Relaxed structures: KN3

Shear strain was applied to KN3 between [1-100] and [11-20]. The strain is the decrease of the right angle between them, in hundredths of a radian. Only the atoms relaxed in the strained cells.

KN3 (R-3m), relaxed in r2SCAN+D3(BJ)-ATM (our DFT code):
{"group": "R-3m", "cell": {"a": 4.123, "c": 16.259}, "sites": [["K", "3a", 0, 0, 0], ["N", "3b", 0, 0, 0.5], ["N", "6c", 0, 0, 0.4277]]}

KN3 (R-3m), +2.25% shear strain between [1-100] and [11-20], relaxed in r2SCAN (our DFT code):
{"group": "P-1", "cell": {"a": 4.131, "b": 4.172, "c": 5.912, "alpha": 69.62, "beta": 69.69, "gamma": 60.97}, "sites": [["K", "1a", 0, 0, 0], ["N", "1h", 0.5, 0.5, 0.5], ["N", "2i", 0.4278, 0.4327, 0.7172]]}

KN3 (R-3m), +2.25% shear strain between [1-100] and [11-20], relaxed in PBEsol (our DFT code):
{"group": "P-1", "cell": {"a": 4.122, "b": 4.163, "c": 5.88, "alpha": 69.55, "beta": 69.62, "gamma": 60.97}, "sites": [["K", "1a", 0, 0, 0], ["N", "1h", 0.5, 0.5, 0.5], ["N", "2i", 0.427, 0.4308, 0.7196]]}

KN3 (R-3m), +2.25% shear strain between [1-100] and [11-20], relaxed in r2SCAN+D3(BJ)-ATM (our DFT code):
{"group": "P-1", "cell": {"a": 4.083, "b": 4.123, "c": 5.91, "alpha": 69.86, "beta": 69.93, "gamma": 60.97}, "sites": [["K", "1a", 0, 0, 0], ["N", "1h", 0.5, 0.5, 0.5], ["N", "2i", 0.428, 0.4335, 0.7167]]}

KN3 (R-3m), +2.25% shear strain between [1-100] and [11-20], relaxed in LDA (CP2K):
{"group": "P-1", "cell": {"a": 3.941, "b": 3.98, "c": 5.812, "alpha": 70.25, "beta": 70.32, "gamma": 60.97}, "sites": [["K", "1a", 0, 0, 0], ["N", "1h", 0.5, 0.5, 0.5], ["N", "2i", 0.4256, 0.4321, 0.722]]}

KN3 (R-3m), +4.5% shear strain between [1-100] and [11-20], relaxed in r2SCAN (our DFT code):
{"group": "P-1", "cell": {"a": 4.091, "b": 4.173, "c": 5.903, "alpha": 69.86, "beta": 70.01, "gamma": 61.95}, "sites": [["K", "1a", 0, 0, 0], ["N", "1h", 0.5, 0.5, 0.5], ["N", "2i", 0.4285, 0.4376, 0.7171]]}

KN3 (R-3m), +4.5% shear strain between [1-100] and [11-20], relaxed in PBEsol (our DFT code):
{"group": "P-1", "cell": {"a": 4.082, "b": 4.164, "c": 5.871, "alpha": 69.79, "beta": 69.94, "gamma": 61.95}, "sites": [["K", "1a", 0, 0, 0], ["N", "1h", 0.5, 0.5, 0.5], ["N", "2i", 0.4276, 0.4347, 0.7195]]}

KN3 (R-3m), +4.5% shear strain between [1-100] and [11-20], relaxed in r2SCAN+D3(BJ)-ATM (our DFT code):
{"group": "P-1", "cell": {"a": 4.043, "b": 4.124, "c": 5.901, "alpha": 70.1, "beta": 70.25, "gamma": 61.95}, "sites": [["K", "1a", 0, 0, 0], ["N", "1h", 0.5, 0.5, 0.5], ["N", "2i", 0.4287, 0.439, 0.7166]]}

KN3 (R-3m), +4.5% shear strain between [1-100] and [11-20], relaxed in LDA (CP2K):
{"group": "P-1", "cell": {"a": 3.903, "b": 3.981, "c": 5.804, "alpha": 70.48, "beta": 70.63, "gamma": 61.95}, "sites": [["K", "1a", 0, 0, 0], ["N", "1h", 0.5, 0.5, 0.5], ["N", "2i", 0.4271, 0.4368, 0.7219]]}

KN3 (R-3m), +6.75% shear strain between [1-100] and [11-20], relaxed in r2SCAN (our DFT code):
{"group": "P-1", "cell": {"a": 4.05, "b": 4.174, "c": 5.893, "alpha": 70.1, "beta": 70.33, "gamma": 62.93}, "sites": [["K", "1a", 0, 0, 0], ["N", "1h", 0.5, 0.5, 0.5], ["N", "2i", 0.4298, 0.4422, 0.7169]]}

KN3 (R-3m), +6.75% shear strain between [1-100] and [11-20], relaxed in PBEsol (our DFT code):
{"group": "P-1", "cell": {"a": 4.042, "b": 4.165, "c": 5.861, "alpha": 70.03, "beta": 70.27, "gamma": 62.93}, "sites": [["K", "1a", 0, 0, 0], ["N", "1h", 0.5, 0.5, 0.5], ["N", "2i", 0.4286, 0.4384, 0.7194]]}

KN3 (R-3m), +6.75% shear strain between [1-100] and [11-20], relaxed in r2SCAN+D3(BJ)-ATM (our DFT code):
{"group": "P-1", "cell": {"a": 4.003, "b": 4.126, "c": 5.891, "alpha": 70.34, "beta": 70.57, "gamma": 62.93}, "sites": [["K", "1a", 0, 0, 0], ["N", "1h", 0.5, 0.5, 0.5], ["N", "2i", 0.43, 0.4444, 0.7164]]}

KN3 (R-3m), +6.75% shear strain between [1-100] and [11-20], relaxed in LDA (CP2K):
{"group": "P-1", "cell": {"a": 3.864, "b": 3.982, "c": 5.795, "alpha": 70.72, "beta": 70.94, "gamma": 62.93}, "sites": [["K", "1a", 0, 0, 0], ["N", "1h", 0.5, 0.5, 0.5], ["N", "2i", 0.4282, 0.4429, 0.7217]]}
